Relaxed structures: GeSi3

In GeSi3, every Ge atom was replaced by C or Sn. Each began in the structure of GeSi3, and the atoms and the lattice relaxed within its symmetry.

GeSi3 (Pmn21), relaxed in r2SCAN (our DFT code):
{"group": "Pmn2_1", "cell": {"a": 3.885, "b": 7.768, "c": 5.493}, "sites": [["Ge", "2a", 0, 0.1268, 0.7503], ["Si", "2a", 0, 0.3785, 0.4954], ["Si", "2a", 0, 0.6232, 0.7497], ["Si", "2a", 0, 0.8716, 0.5046]]}

GeSi3 (Pmn21), relaxed in LDA (CP2K):
{"group": "Pmn2_1", "cell": {"a": 3.844, "b": 7.685, "c": 5.434}, "sites": [["Ge", "2a", 0, 0.1268, 0.7504], ["Si", "2a", 0, 0.3783, 0.4956], ["Si", "2a", 0, 0.6233, 0.7497], ["Si", "2a", 0, 0.8719, 0.5043]]}

CSi3 (Pmn21), relaxed in r2SCAN (our DFT code):
{"group": "Pmn2_1", "cell": {"a": 3.388, "b": 7.059, "c": 4.839}, "sites": [["C", "2a", 0, 0.0958, 0.7449], ["Si", "2a", 0, 0.3315, 0.5507], ["Si", "2a", 0, 0.6338, 0.742], ["Si", "2a", 0, 0.9041, 0.4624]]}

CSi3 (Pmn21), relaxed in PBEsol (our DFT code):
{"group": "Pmn2_1", "cell": {"a": 3.351, "b": 7.074, "c": 4.824}, "sites": [["C", "2a", 0, 0.094, 0.7457], ["Si", "2a", 0, 0.33, 0.5549], ["Si", "2a", 0, 0.6336, 0.7383], ["Si", "2a", 0, 0.905, 0.4611]]}

CSi3 (Pmn21), relaxed in LDA (CP2K):
{"group": "Pmn2_1", "cell": {"a": 3.329, "b": 7.008, "c": 4.79}, "sites": [["C", "2a", 0, 0.095, 0.7453], ["Si", "2a", 0, 0.3309, 0.5537], ["Si", "2a", 0, 0.634, 0.7393], ["Si", "2a", 0, 0.9049, 0.4616]]}

SnSi3 (Pmn21), relaxed in r2SCAN (our DFT code):
{"group": "Pmn2_1", "cell": {"a": 4.038, "b": 8.101, "c": 5.719}, "sites": [["Si", "2a", 0, 0.3928, 0.4772], ["Si", "2a", 0, 0.6141, 0.7478], ["Si", "2a", 0, 0.8576, 0.5248], ["Sn", "2a", 0, 0.135, 0.7502]]}

SnSi3 (Pmn21), relaxed in PBEsol (our DFT code):
{"group": "Pmn2_1", "cell": {"a": 4.027, "b": 8.075, "c": 5.703}, "sites": [["Si", "2a", 0, 0.3933, 0.4767], ["Si", "2a", 0, 0.614, 0.7483], ["Si", "2a", 0, 0.8578, 0.5253], ["Sn", "2a", 0, 0.1358, 0.7497]]}

SnSi3 (Pmn21), relaxed in LDA (CP2K):
{"group": "Pmn2_1", "cell": {"a": 3.989, "b": 7.989, "c": 5.641}, "sites": [["Si", "2a", 0, 0.392, 0.4782], ["Si", "2a", 0, 0.6149, 0.7482], ["Si", "2a", 0, 0.8589, 0.5232], ["Sn", "2a", 0, 0.135, 0.7504]]}

SnSi3 (Pmn21), held on the lattice of GeSi3, relaxed in r2SCAN (our DFT code):
{"group": "Pmn2_1", "cell": {"a": 3.888, "b": 7.775, "c": 5.485}, "sites": [["Si", "2a", 0, 0.3948, 0.4751], ["Si", "2a", 0, 0.614, 0.7503], ["Si", "2a", 0, 0.8582, 0.5266], ["Sn", "2a", 0, 0.1373, 0.748]]}

SnSi3 (Pmn21), held on the lattice of GeSi3, relaxed in PBEsol (our DFT code):
{"group": "Pmn2_1", "cell": {"a": 3.884, "b": 7.765, "c": 5.474}, "sites": [["Si", "2a", 0, 0.3977, 0.4737], ["Si", "2a", 0, 0.6157, 0.7508], ["Si", "2a", 0, 0.8607, 0.528], ["Sn", "2a", 0, 0.1407, 0.7476]]}

SnSi3 (Pmn21), held on the lattice of GeSi3, relaxed in LDA (CP2K):
{"group": "Pmn2_1", "cell": {"a": 3.848, "b": 7.693, "c": 5.424}, "sites": [["Si", "2a", 0, 0.3945, 0.476], ["Si", "2a", 0, 0.6152, 0.7504], ["Si", "2a", 0, 0.86, 0.5253], ["Sn", "2a", 0, 0.1377, 0.7484]]}
